Pd2Co2Ni2Si3 (Amm2)

Pd2Co2Ni2Si3 was built from Pd2Pt2Ni2Ge3 (Amm2; itself made from Pt2Ge by substitution) by replacing Pt by Co, then replacing Ge by Si.

VASP relaxed the cell in r2SCAN, with PBE PAW potentials (Si, Co, Ni, Pd), a 500 eV cutoff, Gaussian smearing of 0.1 eV. A copy was also relaxed with PBEsol (VASP), the machine-learned potential SevenNet-0 and SOGGA (VASP).

Computing times, on virtual CPUs of a shared AMD EPYC server
Method | k-points | One run
r2SCAN (VASP) | 9×6×6 | not given
r2SCAN (GPAW) | 9×6×6 | 4.7 min on 8 CPUs
PBEsol (VASP) | 9×6×6 | not given
SOGGA (VASP) | 9×6×6 | not given
SevenNet-0 | n/a | under 1 s on 1 CPU
PBEsol+DMFT (w2dynamics) | 10×6×6 | not given
One run is the wall time to compute the 9-atom cell from scratch, at fixed geometry with those k-points, plus any analysis of its bands, orbitals and charges, which differs between methods. DMFT's k-points and times are for primitive cells, which can have fewer atoms, and one run covers its bands and all the iterations of its loop.

The properties listed below are for a state with no moment on Co or Ni. SOGGA is a GGA for solids, which keeps the gradient expansion to second order. The density of states is a broadened average over interpolated bands, and can be 20% or more from the value at the Fermi level itself. A review of the runs doubts the density of states, volume per atom and formation energy from r2SCAN (VASP), as a missing or small moment may come from starting with too little spin, or none.

The crystal is orthorhombic (Amm2). Its primitive cell in extended XYZ format, in Å:
9
Lattice="3.5223 0 0 0 5.0046 3.0449 0 -5.0046 3.0449" pbc="T T T"
Ni 0 3.729 3.805
Ni 0 -3.729 3.805
Si 0 -1.526 3.021
Si 0 1.526 3.021
Si 1.761 0 0.031
Pd 1.761 2.897 1.86
Pd 1.761 -2.897 1.86
Co 1.761 0 2.362
Co 0 0 4.595

Method | Formation energy (eV/atom) | Volume per atom (Å³) | Bulk modulus (GPa) | Density of states within 0.4 eV of E_F (states/eV per atom)
r2SCAN | −0.432 | 11.93 | n/a | 0.73
PBEsol | −0.569 | 11.80 | n/a | 0.77
SevenNet-0 | −0.577 | 12.17 | 195 | n/a
SOGGA | −0.614 | 11.69 | n/a | 0.77

It has no band gap in r2SCAN. Dynamical mean-field theory (PBEsol+DMFT in w2dynamics; U = 7.3 eV and J = 0.88 eV on Co d; U = 8.5 eV and J = 0.93 eV on Ni d) describes the paramagnet at 600 K. Such results depend on U and J. The paramagnet is a Fermi liquid. It has a mass enhancement of 1.4 and no large unscreened d moment.

At 0 K, SevenNet-0 finds no imaginary vibration in a supercell of 72 atoms.